Relaxed structures: TiPt3Si3Ge

A uniaxial stress strained TiPt3Si3Ge along [010]. Positive strain is tensile. Indices refer to the conventional cell of the ordered crystal (Pm). The atoms and the rest of the lattice relaxed, so that the only stress is the imposed one.

TiPt3Si3Ge (Pm), -2% uniaxial strain along [010], relaxed in PBE (VASP):
{"group": "Pm", "cell": {"a": 5.633, "b": 3.557, "c": 6.33, "beta": 90.12}, "sites": [["Ge", "1a", 0.1674, 0, 0.5725], ["Pt", "1a", 0.5064, 0, 0.2797], ["Pt", "1b", 0.4993, 0.5, 0.7023], ["Pt", "1b", 0.9941, 0.5, 0.8333], ["Si", "1a", 0.6832, 0, 0.9145], ["Si", "1b", 0.3311, 0.5, 0.0718], ["Si", "1b", 0.811, 0.5, 0.4318], ["Ti", "1a", 0.0074, 0, 0.1941]]}

TiPt3Si3Ge (Pm), -1% uniaxial strain along [010], relaxed in PBE (VASP):
{"group": "Pm", "cell": {"a": 5.611, "b": 3.593, "c": 6.312, "beta": 90.15}, "sites": [["Ge", "1a", 0.1678, 0, 0.574], ["Pt", "1a", 0.5068, 0, 0.2788], ["Pt", "1b", 0.4988, 0.5, 0.7027], ["Pt", "1b", 0.9941, 0.5, 0.8335], ["Si", "1a", 0.6833, 0, 0.9126], ["Si", "1b", 0.3313, 0.5, 0.0736], ["Si", "1b", 0.8102, 0.5, 0.4305], ["Ti", "1a", 0.0078, 0, 0.1942]]}

TiPt3Si3Ge (Pm), +1% uniaxial strain along [010], relaxed in PBE (VASP):
{"group": "Pm", "cell": {"a": 5.571, "b": 3.666, "c": 6.276, "beta": 90.24}, "sites": [["Ge", "1a", 0.1686, 0, 0.5772], ["Pt", "1a", 0.5077, 0, 0.277], ["Pt", "1b", 0.4978, 0.5, 0.7035], ["Pt", "1b", 0.9939, 0.5, 0.8338], ["Si", "1a", 0.6832, 0, 0.9086], ["Si", "1b", 0.3316, 0.5, 0.0772], ["Si", "1b", 0.8088, 0.5, 0.4282], ["Ti", "1a", 0.0083, 0, 0.1944]]}

TiPt3Si3Ge (Pm), +2% uniaxial strain along [010], relaxed in PBE (VASP):
{"group": "Pm", "cell": {"a": 5.552, "b": 3.702, "c": 6.257, "beta": 90.3}, "sites": [["Ge", "1a", 0.169, 0, 0.5788], ["Pt", "1a", 0.5081, 0, 0.2761], ["Pt", "1b", 0.4974, 0.5, 0.704], ["Pt", "1b", 0.9938, 0.5, 0.8339], ["Si", "1a", 0.6831, 0, 0.9067], ["Si", "1b", 0.3318, 0.5, 0.079], ["Si", "1b", 0.8082, 0.5, 0.4271], ["Ti", "1a", 0.0086, 0, 0.1944]]}

TiPt3Si3Ge (Pm), +2% uniaxial strain along [010], other dimensions held, relaxed in PBE (VASP):
{"group": "Pm", "cell": {"a": 5.59, "b": 3.702, "c": 6.295, "beta": 90.19}, "sites": [["Ge", "1a", 0.1704, 0, 0.5785], ["Pt", "1a", 0.5073, 0, 0.2743], ["Pt", "1b", 0.4985, 0.5, 0.7054], ["Pt", "1b", 0.9947, 0.5, 0.834], ["Si", "1a", 0.6847, 0, 0.9073], ["Si", "1b", 0.3307, 0.5, 0.0779], ["Si", "1b", 0.8058, 0.5, 0.4272], ["Ti", "1a", 0.0079, 0, 0.1954]]}
